Relaxed structures: RuCo2NiSi8

In RuCo2NiSi8, one Co atom in 4 was replaced by Zn or Ga. All runs used one cell of 24 atoms, in which the atoms and the lattice relaxed.

RuCo2NiSi8 (P4/mmm), relaxed in PBEsol (VASP):
{"group": "P4/mmm", "cell": {"a": 5.358, "c": 5.507}, "sites": [["Co", "2e", 0, 0.5, 0.5], ["Ni", "1a", 0, 0, 0], ["Ru", "1c", 0.5, 0.5, 0], ["Si", "8r", 0.2457, 0.2457, 0.2614]]}

RuCo2NiSi8 (P4/mmm), relaxed in revPBE (SIESTA):
{"group": "P4/mmm", "cell": {"a": 5.434, "c": 5.607}, "sites": [["Co", "2e", 0, 0.5, 0.5], ["Ni", "1a", 0, 0, 0], ["Ru", "1c", 0.5, 0.5, 0], ["Si", "8r", 0.2456, 0.2456, 0.2619]]}

Zn substituting for Co in RuCo2NiSi8 (P4/mmm), 1 in 4, relaxed in PBEsol (VASP):
{"group": "Fmmm", "cell": {"a": 10.741, "b": 10.918, "c": 11.117}, "sites": [["Co", "4a", 0, 0, 0], ["Co", "8d", 0.25, 0, 0.25], ["Ni", "8c", 0, 0.25, 0.25], ["Ru", "8e", 0.25, 0.25, 0], ["Si", "32p", 0.1222, 0.1196, 0.1256], ["Si", "32p", 0.1292, 0.1274, 0.3639], ["Zn", "4b", 0, 0, 0.5]]}

Zn substituting for Co in RuCo2NiSi8 (P4/mmm), 1 in 4, relaxed in revPBE (SIESTA):
{"group": "Fmmm", "cell": {"a": 10.922, "b": 11.089, "c": 11.294}, "sites": [["Co", "4a", 0, 0, 0], ["Co", "8d", 0.25, 0, 0.25], ["Ni", "8c", 0, 0.25, 0.25], ["Ru", "8e", 0.25, 0.25, 0], ["Si", "32p", 0.1222, 0.1194, 0.1257], ["Si", "32p", 0.1295, 0.1275, 0.3635], ["Zn", "4b", 0, 0, 0.5]]}

Ga substituting for Co in RuCo2NiSi8 (P4/mmm), 1 in 4, relaxed in PBEsol (VASP):
{"group": "Fmmm", "cell": {"a": 10.745, "b": 10.966, "c": 11.157}, "sites": [["Co", "4a", 0, 0, 0], ["Co", "8d", 0.25, 0, 0.25], ["Ga", "4b", 0, 0, 0.5], ["Ni", "8c", 0, 0.25, 0.25], ["Ru", "8e", 0.25, 0.25, 0], ["Si", "32p", 0.1219, 0.1193, 0.1248], ["Si", "32p", 0.131, 0.1293, 0.3623]]}

Ga substituting for Co in RuCo2NiSi8 (P4/mmm), 1 in 4, relaxed in r2SCAN (VASP):
{"group": "Fmmm", "cell": {"a": 10.724, "b": 10.98, "c": 11.154}, "sites": [["Co", "4a", 0, 0, 0], ["Co", "8d", 0.25, 0, 0.25], ["Ga", "4b", 0, 0, 0.5], ["Ni", "8c", 0, 0.25, 0.25], ["Ru", "8e", 0.25, 0.25, 0], ["Si", "32p", 0.1218, 0.1192, 0.1249], ["Si", "32p", 0.1308, 0.1293, 0.3622]]}

Ga substituting for Co in RuCo2NiSi8 (P4/mmm), 1 in 4, relaxed in revPBE (SIESTA):
{"group": "Fmmm", "cell": {"a": 10.935, "b": 11.151, "c": 11.323}, "sites": [["Co", "4a", 0, 0, 0], ["Co", "8d", 0.25, 0, 0.25], ["Ga", "4b", 0, 0, 0.5], ["Ni", "8c", 0, 0.25, 0.25], ["Ru", "8e", 0.25, 0.25, 0], ["Si", "32p", 0.1219, 0.1191, 0.125], ["Si", "32p", 0.1315, 0.1296, 0.3618]]}
